Relaxed structures: HfWO5

In HfWO5, every Hf atom was replaced by Ti or Sn. Each began in the structure of HfWO5, and the atoms and the lattice relaxed within its symmetry.

TiWO5 (Pm), unstable to distortion according to a learned potential, relaxed in PBE (GPAW):
{"group": "Pm", "cell": {"a": 3.816, "b": 3.783, "c": 6.697, "beta": 106.36}, "sites": [["O", "1a", 0.328, 0, 0.1568], ["O", "1a", 0.6953, 0, 0.8864], ["O", "1a", 0.9901, 0, 0.484], ["O", "1b", 0.1467, 0.5, 0.7862], ["O", "1b", 0.8483, 0.5, 0.1945], ["Ti", "1a", 0.146, 0, 0.7895], ["W", "1a", 0.8456, 0, 0.2026]]}

SnWO5 (Pm), unstable to distortion according to a learned potential, relaxed in PBE (GPAW):
{"group": "Pm", "cell": {"a": 3.824, "b": 3.793, "c": 6.827, "beta": 98.51}, "sites": [["O", "1a", 0.1944, 0, 0.8226], ["O", "1a", 0.6104, 0, 0.5163], ["O", "1a", 0.7612, 0, 0.0887], ["O", "1b", 0.228, 0.5, 0.2705], ["O", "1b", 0.6783, 0.5, 0.7954], ["Sn", "1a", 0.318, 0, 0.2248], ["W", "1a", 0.7096, 0, 0.7817]]}

TiWO5 (Pm), held on the lattice of HfWO5, relaxed in PBE (GPAW):
{"group": "Pm", "cell": {"a": 3.92, "b": 3.821, "c": 6.645, "beta": 99.07}, "sites": [["O", "1a", 0.1709, 0, 0.8195], ["O", "1a", 0.5697, 0, 0.5158], ["O", "1a", 0.7433, 0, 0.1001], ["O", "1b", 0.2821, 0.5, 0.229], ["O", "1b", 0.6676, 0.5, 0.8026], ["Ti", "1a", 0.3576, 0, 0.2363], ["W", "1a", 0.7089, 0, 0.7966]]}
